Relaxed structures: Ta4FeZn

Films of Ta4FeZn with (101) faces were cut to different thicknesses. Each has the bulk's composition, and bare surfaces. The in-plane lattice was held at the bulk's, and all atoms relaxed.

The (101) surface of Ta4FeZn (P4/mcc), 3.9 Å film, relaxed in r2SCAN:
12
Lattice="6.192 0 0 0 7.9932 0 0 0 15.7463" pbc="T T F"
Zn 3.119 3.228 6.336
Ta 0.755 4.839 6.76
Ta 3.9 0.651 7.034
Fe 0.185 7.455 7.034
Ta 4.133 5.729 7.27
Ta 1.118 1.736 7.52
Ta 5.074 3.076 8.227
Ta 2.059 7.077 8.476
Ta 2.292 4.162 8.712
Fe 6.007 5.351 8.713
Ta 5.437 7.967 8.986
Zn 3.073 1.585 9.41

The (101) surface of Ta4FeZn (P4/mcc), 3.9 Å film, relaxed in PBEsol:
12
Lattice="6.1633 0 0 0 7.9424 0 0 0 15.7463" pbc="T T F"
Zn 3.112 3.22 6.325
Ta 0.765 4.799 6.773
Ta 3.862 0.648 7.032
Fe 0.2 7.4 7.035
Ta 4.102 5.693 7.261
Ta 1.117 1.731 7.525
Ta 5.047 3.051 8.221
Ta 2.061 7.031 8.486
Ta 2.302 4.134 8.715
Fe 5.964 5.325 8.712
Ta 5.398 7.926 8.973
Zn 3.051 1.562 9.422

The (101) surface of Ta4FeZn (P4/mcc), 5.8 Å film, relaxed in r2SCAN:
18
Lattice="6.192 0 0 0 7.9932 0 0 0 17.6901" pbc="T T F"
Zn 3.053 3.118 6.637
Ta 4.158 0.595 6.726
Ta 1.097 5.179 6.838
Fe 6.028 7.225 6.911
Ta 0.874 1.411 7.394
Ta 4.133 5.692 7.38
Ta 5.26 3.199 8.447
Ta 2.154 7.164 8.581
Zn 3.121 1.611 8.845
Fe 6.124 5.608 8.845
Ta 2.154 4.052 9.109
Ta 5.26 0.024 9.243
Ta 0.874 1.812 10.296
Ta 4.133 5.524 10.31
Fe 6.028 3.991 10.779
Ta 1.097 6.037 10.853
Ta 4.158 2.628 10.964
Zn 3.053 0.104 11.053

The (101) surface of Ta4FeZn (P4/mcc), 5.8 Å film, relaxed in PBEsol:
18
Lattice="6.1633 0 0 0 7.9424 0 0 0 17.6901" pbc="T T F"
Zn 3.045 3.089 6.635
Ta 4.119 0.554 6.756
Ta 1.105 5.115 6.842
Fe 6.019 7.16 6.917
Ta 0.861 1.401 7.413
Ta 4.101 5.637 7.384
Ta 5.233 3.183 8.432
Ta 2.146 7.117 8.577
Zn 3.101 1.601 8.845
Fe 6.113 5.572 8.845
Ta 2.146 4.028 9.113
Ta 5.233 0.019 9.258
Ta 0.861 1.801 10.277
Ta 4.101 5.508 10.306
Fe 6.019 3.985 10.773
Ta 1.105 6.029 10.848
Ta 4.119 2.648 10.934
Zn 3.045 0.113 11.055

The (101) surface of Ta4FeZn (P4/mcc), 7.8 Å film, relaxed in r2SCAN:
24
Lattice="6.192 0 0 0 7.9932 0 0 0 19.6339" pbc="T T F"
Ta 4.087 0.544 6.681
Zn 3.123 3.123 6.727
Ta 1.033 5.048 6.849
Fe 6.001 7.235 6.853
Ta 0.882 1.451 7.266
Ta 4.143 5.66 7.45
Ta 5.303 3.118 8.547
Ta 2.051 7.165 8.494
Zn 3.082 1.625 8.834
Fe 6.113 5.536 8.785
Ta 2.084 4.092 9.198
Ta 5.264 7.975 9.183
Ta 4.108 5.534 10.436
Ta 0.928 1.65 10.451
Zn 3.11 0.007 10.8
Fe 0.079 4.09 10.849
Ta 4.141 2.46 11.14
Ta 0.889 6.508 11.087
Ta 2.049 3.965 12.184
Ta 5.31 0.181 12.368
Fe 0.191 2.391 12.781
Ta 5.159 4.578 12.785
Zn 3.069 6.503 12.907
Ta 2.105 1.089 12.953

The (101) surface of Ta4FeZn (P4/mcc), 7.8 Å film, relaxed in PBEsol:
24
Lattice="6.1633 0 0 0 7.9424 0 0 0 19.6339" pbc="T T F"
Ta 4.016 0.501 6.708
Zn 3.116 3.097 6.729
Ta 1.02 4.993 6.87
Fe 5.967 7.171 6.865
Ta 0.875 1.439 7.29
Ta 4.111 5.603 7.476
Ta 5.277 3.088 8.547
Ta 2.03 7.125 8.498
Zn 3.068 1.619 8.845
Fe 6.093 5.515 8.812
Ta 2.085 4.066 9.195
Ta 5.234 7.927 9.189
Ta 0.93 1.637 10.445
Ta 4.079 5.499 10.439
Zn 3.095 0.003 10.789
Fe 0.07 4.05 10.822
Ta 4.133 2.439 11.136
Ta 0.886 6.476 11.087
Ta 2.053 3.961 12.158
Ta 5.288 0.183 12.344
Fe 0.196 2.394 12.769
Ta 5.144 4.571 12.764
Ta 2.147 1.121 12.926
Zn 3.048 6.467 12.905
